Crystal record: AuAg2Sn2Sb (R-3m)

This crystal was built from AuIn2Sn2Sb (R-3m; itself made from AuIn2 by substitution) by replacing In by Ag.

Method
Structure relaxed by r2SCAN in our DFT code. Relaxed separately: PBEsol (our DFT code).

Computing times, on virtual CPUs of a shared AMD EPYC server
Method | k-points | One run
r2SCAN (our DFT code) | 9×9×9 | 85 s on 1 CPU
PBEsol (our DFT code) | 9×9×9 | 53 s on 1 CPU
rMS-RPBEl (VASP) | 9×9×9 | not given
r2SCAN+SOC (our DFT code) | 9×9×9 | 1.7 min on 2 CPUs
HSE06 (our DFT code) | 7×7×7 | 54 s on 8 CPUs
HSEsol (our DFT code) | 7×7×7 | 52 s on 8 CPUs
One run is the wall time to compute the 6-atom cell from scratch, at fixed geometry with those k-points, plus any analysis of its bands, orbitals and charges, which differs between methods.

A machine-learned potential finds that this structure, once disturbed, distorts and gains at least 138 meV per atom. The plasma energy is the unscreened one, from the bands' slopes on the Fermi surface, which was sampled on a fine grid of its own, and not on the k-mesh. It is not the plasmon's energy, which is shifted by transitions between bands. Among metals that have been measured, Drude fits to optical data mostly come within 10% of such values for simple and noble metals. They are up to about 40% lower for transition metals and their compounds, and lower still for strongly correlated ones. The mean over directions is a root mean square, and can be far from the value in any one direction: here the values in the basal plane and along c differ by a factor of up to 1.6. Spin-orbit coupling can matter with Au: in tests on metals with 5d elements, it lowered the plasma energy by 5% typically and 17% at most. The product ρλ of resistivity and mean free path follows from the Fermi surface alone, which was sampled on a fine grid of its own, and not on the k-mesh. It assumes one mean free path λ for all electrons, and gives neither ρ nor λ by itself. The smaller it is, the less resistivity a thin film's or wire's surfaces add. As a guide to real films it is rough: among metals that have been measured, fits to resistivity against thickness match it for some, and are larger for most, at times tenfold. The mean over directions is a harmonic one, and can be far from the value in any one direction: here the values in the basal plane and along c differ by a factor of up to 2.4. Spin-orbit coupling can matter with Au: in tests on W and Pt, it raised ρλ by 10 to 25%.

Structure
The crystal is trigonal (R-3m). Its primitive cell in extended XYZ format, in Å:
6
Lattice="-2.7142 4.7012 0 2.7142 4.7012 0 2.7142 -1.5671 -5.5867" pbc="T T T"
Ag 2.714 4.701 -5.566
Ag 0 3.134 -0.02
Sn 2.714 4.701 -2.707
Sn 0 3.134 -2.88
Sb 2.714 1.567 -2.793
Au 0 0 0

Properties
Property | r2SCAN | PBEsol
Formation energy (eV/atom) | 0.234 | 0.189
Volume per atom (Å³) | 23.76 | 22.78
Drude plasma energy (mean over directions), in eV | 7.14 | 7.58
Resistivity times mean free path, ρλ (mean over directions), in 10⁻¹⁶ Ω m² | 9.9 | 9.1

It has no band gap in r2SCAN. It has none in HSE06 or HSEsol either.

Stability
At 0 K, PBEsol finds almost no stiffness against one strain. In r2SCAN it is unstable against its elements.